Relaxed structures: NaSr2InI2Br4

Hydrostatic pressure was applied to NaSr2InI2Br4. The atoms and the lattice relaxed at each pressure.

NaSr2InI2Br4 (P1), relaxed in BEEF-vdW (VASP):
10
Lattice="3.918 2.2938 7.0781 -4.2889 2.1069 7.3515 -0.3487 -4.794 7.3456" pbc="T T T"
Sr -0.185 -0.135 6.748
Br 2.399 -0.108 8.492
Br -1.442 2.08 8.575
I -1.626 -2.416 8.746
In -0.632 -0.025 11.241
Br 1.14 2.617 12.217
I 1.171 -2.777 12.265
Br -3.588 -0.515 12.516
Na -0.255 4.192 14.413
Sr -0.598 -0.286 17.446

NaSr2InI2Br4 (P1), relaxed in r2SCAN+D3(BJ) (our DFT code):
10
Lattice="3.8601 2.2538 6.8844 -4.1578 2.0023 7.1348 -0.3667 -4.6923 7.1516" pbc="T T T"
Sr -0.152 -0.158 6.55
Br -1.403 2.015 8.314
Br 2.296 -0.031 8.369
I -1.581 -2.373 8.509
In -0.585 -0.03 10.858
Br 1.174 2.489 11.846
I 1.125 -2.711 11.927
Br -3.412 -0.614 12.19
Na -0.205 4.029 13.998
Sr -0.552 -0.327 16.959

NaSr2InI2Br4 (P1), relaxed in HSE06 (our DFT code):
10
Lattice="3.8893 2.2673 6.9751 -4.2243 2.0669 7.2314 -0.3411 -4.7665 7.245" pbc="T T T"
Sr -0.174 -0.156 6.61
Br 2.303 -0.144 8.423
Br -1.381 2.021 8.453
I -1.598 -2.368 8.624
In -0.567 -0.049 11.006
Br 1.141 2.586 12.034
I 1.183 -2.761 12.108
Br -3.493 -0.544 12.3
Na -0.231 4.12 14.223
Sr -0.567 -0.324 17.194

NaSr2InI2Br4 (P1), relaxed in LDA (SIESTA):
10
Lattice="3.7945 2.2144 6.4806 -4.1358 1.9575 6.7467 -0.3925 -4.6734 6.7706" pbc="T T T"
Sr -0.161 -0.202 6.074
Br -1.41 1.902 7.853
I -1.572 -2.347 8.027
Br 2.098 0.059 8.058
In -0.579 -0.04 10.27
Br 1.096 2.451 11.112
I 1.112 -2.704 11.258
Br -3.353 -0.762 11.595
Na -0.262 3.904 13.277
Sr -0.621 -0.352 15.913

NaSr2InI2Br4 (P1), at 0.5 GPa, relaxed in r2SCAN (our DFT code) (doubtful: two programs disagree under PBEsol):
10
Lattice="3.8601 2.2532 6.8801 -4.1544 1.9983 7.1297 -0.368 -4.6889 7.1473" pbc="T T T"
Sr -0.151 -0.159 6.545
Br -1.402 2.013 8.308
Br 2.291 -0.025 8.37
I -1.579 -2.371 8.504
In -0.584 -0.03 10.847
Br 1.177 2.485 11.837
I 1.126 -2.708 11.92
Br -3.408 -0.621 12.185
Na -0.202 4.024 13.986
Sr -0.55 -0.328 16.948

NaSr2InI2Br4 (P1), at 0.5 GPa, relaxed in PBEsol (our DFT code) (doubtful: two programs disagree under PBEsol):
10
Lattice="3.8232 2.2243 6.7516 -4.1002 1.9912 6.9824 -0.3397 -4.6538 7.0081" pbc="T T T"
Sr -0.141 -0.173 6.378
Br -1.364 1.979 8.148
I -1.533 -2.347 8.335
Br 2.203 -0.02 8.282
In -0.508 -0.029 10.567
Br 1.157 2.459 11.597
I 1.143 -2.66 11.706
Br -3.301 -0.623 11.938
Na -0.195 3.973 13.743
Sr -0.52 -0.321 16.607

NaSr2InI2Br4 (P1), at 0.5 GPa, relaxed in BEEF-vdW (VASP):
10
Lattice="3.886 2.2732 7.002 -4.2406 2.0804 7.2677 -0.3453 -4.7535 7.2673" pbc="T T T"
Sr -0.176 -0.142 6.683
Br 2.371 -0.058 8.45
Br -1.446 2.067 8.473
I -1.608 -2.42 8.641
In -0.605 -0.022 11.087
I 1.153 -2.757 12.127
Br 1.143 2.568 12.072
Br -3.515 -0.537 12.401
Na -0.246 4.138 14.238
Sr -0.583 -0.287 17.252

NaSr2InI2Br4 (P1), at 0.5 GPa, relaxed in HSE06 (our DFT code):
10
Lattice="3.8629 2.2538 6.8965 -4.1853 2.0377 7.1495 -0.3484 -4.7226 7.1637" pbc="T T T"
Sr -0.166 -0.157 6.542
Br -1.392 2.013 8.346
Br 2.289 -0.084 8.359
I -1.582 -2.368 8.523
In -0.567 -0.039 10.883
Br 1.145 2.539 11.882
I 1.158 -2.735 11.959
Br -3.446 -0.576 12.19
Na -0.226 4.074 14.051
Sr -0.561 -0.32 16.988

NaSr2InI2Br4 (P1), at 0.5 GPa, relaxed in LDA (SIESTA):
10
Lattice="3.8377 2.2402 6.4389 -4.0737 1.8976 6.6699 -0.4141 -4.6172 6.7014" pbc="T T T"
Sr -0.114 -0.187 6.017
Br -1.389 1.907 7.76
I -1.52 -2.319 7.97
Br 2.124 0.12 8.001
In -0.579 -0.004 10.193
Br 1.194 2.405 11.008
I 1.136 -2.626 11.161
Br -3.314 -0.813 11.466
Na -0.171 3.842 13.153
Sr -0.536 -0.35 15.742

NaSr2InI2Br4 (P1), at 1 GPa, relaxed in r2SCAN (our DFT code):
10
Lattice="3.8432 2.2457 6.8247 -4.1177 1.9567 7.0734 -0.3877 -4.6465 7.093" pbc="T T T"
Sr -0.138 -0.16 6.506
Br -1.411 2.004 8.23
Br 2.281 0.03 8.333
I -1.576 -2.366 8.435
In -0.6 -0.022 10.762
Br 1.196 2.431 11.729
I 1.097 -2.685 11.815
Br -3.375 -0.662 12.113
Na -0.191 3.962 13.858
Sr -0.545 -0.334 16.808

NaSr2InI2Br4 (P1), at 1 GPa, relaxed in PBEsol (our DFT code):
10
Lattice="3.8102 2.2201 6.6806 -4.0711 1.9463 6.9138 -0.367 -4.6155 6.9407" pbc="T T T"
Sr -0.129 -0.172 6.325
Br -1.378 1.968 8.055
I -1.535 -2.342 8.249
Br 2.193 0.04 8.228
In -0.538 -0.023 10.474
Br 1.177 2.409 11.461
I 1.11 -2.644 11.57
Br -3.281 -0.674 11.848
Na -0.189 3.906 13.589
Sr -0.522 -0.328 16.428

NaSr2InI2Br4 (P1), at 1 GPa, relaxed in BEEF-vdW (VASP):
10
Lattice="3.8512 2.2551 6.9287 -4.2041 2.0499 7.1971 -0.3547 -4.7235 7.201" pbc="T T T"
Sr -0.17 -0.149 6.626
Br 2.344 -0.016 8.406
Br -1.456 2.051 8.383
I -1.605 -2.424 8.547
In -0.603 -0.025 10.964
Br 1.138 2.522 11.938
I 1.12 -2.753 11.996
Br -3.466 -0.571 12.307
Na -0.26 4.082 14.085
Sr -0.586 -0.299 17.078

NaSr2InI2Br4 (P1), at 1 GPa, relaxed in HSE06 (our DFT code):
10
Lattice="3.8395 2.2426 6.8258 -4.1532 2.0055 7.0798 -0.3623 -4.6841 7.0945" pbc="T T T"
Sr -0.159 -0.159 6.486
Br 2.274 -0.029 8.306
Br -1.405 2.002 8.254
I -1.578 -2.367 8.435
In -0.577 -0.033 10.777
Br 1.15 2.492 11.748
I 1.13 -2.717 11.826
Br -3.412 -0.611 12.1
Na -0.225 4.024 13.896
Sr -0.562 -0.322 16.81

NaSr2InI2Br4 (P1), at 2 GPa, relaxed in r2SCAN (our DFT code):
10
Lattice="3.9571 2.4512 7.4087 -3.9663 1.3109 7.7997 -1.0166 -3.8183 7.6319" pbc="T T T"
Sr 0.037 -0.201 7.18
I -2.043 -1.824 9.244
Br 1.9 0.739 9.421
In -1.063 0.283 11.459
Br -3.466 -0.636 12.589
I 0.671 -1.856 12.938
Br 1.339 2.026 13.216
Na 0.042 3.138 15.472
Br -2.386 -1.492 15.993
Sr -0.683 -0.486 18.36

NaSr2InI2Br4 (P1), at 2 GPa, relaxed in PBEsol (our DFT code):
10
Lattice="3.9162 2.4391 7.3001 -3.92 1.3024 7.6831 -1.0138 -3.7393 7.5041" pbc="T T T"
Sr 0.029 -0.167 7.063
I -2.023 -1.761 9.104
Br 1.851 0.775 9.298
In -1.036 0.337 11.269
Br -3.419 -0.617 12.412
I 0.679 -1.815 12.705
Br 1.321 1.968 13.007
Na 0.038 3.13 15.23
Br -2.376 -1.423 15.762
Sr -0.671 -0.415 18.077

NaSr2InI2Br4 (P1), at 2 GPa, relaxed in BEEF-vdW (VASP):
10
Lattice="4.0505 2.4411 7.4168 -4.035 1.2507 7.813 -1.0393 -3.9847 7.6998" pbc="T T T"
Sr 0.014 -0.254 7.224
I -2.152 -1.971 9.202
Br 1.966 0.683 9.433
In -1.01 0.147 11.499
Br -3.489 -0.799 12.69
I 0.721 -2.097 13.027
Br 1.403 1.967 13.19
Na 0.047 3.038 15.489
Br -2.485 -1.723 16.177
Sr -0.656 -0.605 18.434

NaSr2InI2Br4 (P1), at 2 GPa, relaxed in r2SCAN+D3(BJ) (our DFT code):
10
Lattice="3.9196 2.4539 7.3737 -3.9351 1.3283 7.7608 -1.0066 -3.7709 7.5785" pbc="T T T"
Sr 0.043 -0.18 7.137
I -2.008 -1.793 9.204
Br 1.886 0.761 9.375
In -1.07 0.329 11.39
Br -3.457 -0.591 12.514
I 0.662 -1.792 12.858
Br 1.311 2.032 13.16
Na 0.04 3.164 15.399
Br -2.359 -1.43 15.88
Sr -0.682 -0.438 18.254

NaSr2InI2Br4 (P1), at 2 GPa, relaxed in HSE06 (our DFT code):
10
Lattice="3.9876 2.4381 7.3896 -3.9857 1.2698 7.7848 -1.034 -3.862 7.6385" pbc="T T T"
Sr 0.019 -0.219 7.177
I -2.093 -1.86 9.207
Br 1.914 0.72 9.396
In -1.044 0.224 11.448
Br -3.458 -0.708 12.595
I 0.682 -1.954 12.928
Br 1.364 1.98 13.17
Na 0.04 3.078 15.43
Br -2.437 -1.573 16.031
Sr -0.675 -0.538 18.341

NaSr2InI2Br4 (P1), at 2 GPa, relaxed in LDA (SIESTA):
10
Lattice="3.875 2.5123 7.22 -3.8859 1.4035 7.5821 -1.0016 -3.5833 7.3314" pbc="T T T"
Sr 0.027 -0.052 6.901
I -1.899 -1.655 9.017
Br 1.791 0.883 9.156
In -1.068 0.538 11.099
Br -3.487 -0.405 12.158
I 0.718 -1.547 12.507
Br 1.26 2.102 12.883
Na 0.066 3.296 15.085
Br -2.319 -1.162 15.414
Sr -0.669 -0.165 17.758
